Crystal record: Cu2BeSiSeTe3 (Cm)

This crystal was derived from Cu2ZnSiSeTe3 (Cm) by replacing Zn by Be.

How was it computed?
The geometry is from HSE06 (our DFT code, 420 eV cutoff) under symmetry constraints. Values from r2SCAN (our DFT code) and the machine-learned potential PET-OMat-S follow a separate relaxation.

Computing times, on virtual CPUs of a shared AMD EPYC server
Method | k-points | One run
HSE06 (our DFT code) | 7×7×6 | 4.6 min on 8 CPUs
HSE06 (VASP) | 3×3×2 | not given
r2SCAN (our DFT code) | 7×7×6 | 4.5 min on 2 CPUs
SCAN+rVV10 (VASP) | 7×7×6 | not given
r2SCAN (our DFT code, second run) | 7×7×6 | 2.2 min on 1 CPU
HISS (our DFT code) | 4×4×3 | 89 s on 2 CPUs
PET-OMat-S | n/a | under 1 s on 1 CPU
One run is the wall time to compute the 8-atom cell from scratch, at fixed geometry with those k-points, plus any analysis of its bands, orbitals and charges, which differs between methods. Semilocal runs correct the energies, forces and stresses of HSE06 (VASP) for a coarse k-mesh, and a single run's time leaves them out.

Spin-orbit coupling is left out of the properties listed below, though the crystal holds Te.

Where are the atoms?
The crystal is monoclinic (Cm). Its primitive cell in fractional coordinates:
a, b, c = 5.677, 5.677, 7.122 Å; α, β, γ = 113.07°, 113.07°, 90.69°
Si 0.0038 0.0038 0.4821
Cu 0.7669 0.2365 0.0005
Cu 0.2365 0.7669 0.0005
Be 0.4783 0.4783 0.4787
Se 0.1325 0.1325 0.2556
Te 0.6183 0.6183 0.2372
Te 0.8602 0.372 0.7293
Te 0.372 0.8602 0.7293

What does the calculation predict?
Property | Method and value
Band gap (eV) | HSE06 gives 0.88, r2SCAN gives 0.32
Formation energy (eV/atom) | HSE06 gives −0.311, r2SCAN gives −0.241, PET-OMat-S gives −0.190
Volume per atom (Å³) | HSE06 gives 23.81, r2SCAN gives 23.69, PET-OMat-S gives 24.11
Bulk modulus (GPa) | PET-OMat-S gives 57
Harmonic-mean electron mass (m_e) | r2SCAN gives 0.273
Harmonic-mean hole mass (m_e) | r2SCAN gives 0.27

In HSE06 the gap is indirect; the valence edge is mainly Te p and Cu d. PBEsol in our DFT code disagrees on the band gap, giving 0.03 eV. The hybrid HISS in our DFT code disagrees on the band gap, giving 1.17 eV.

What is known of its stability?
At 0 K, PET-OMat-S finds no imaginary vibration in a supercell of 64 atoms.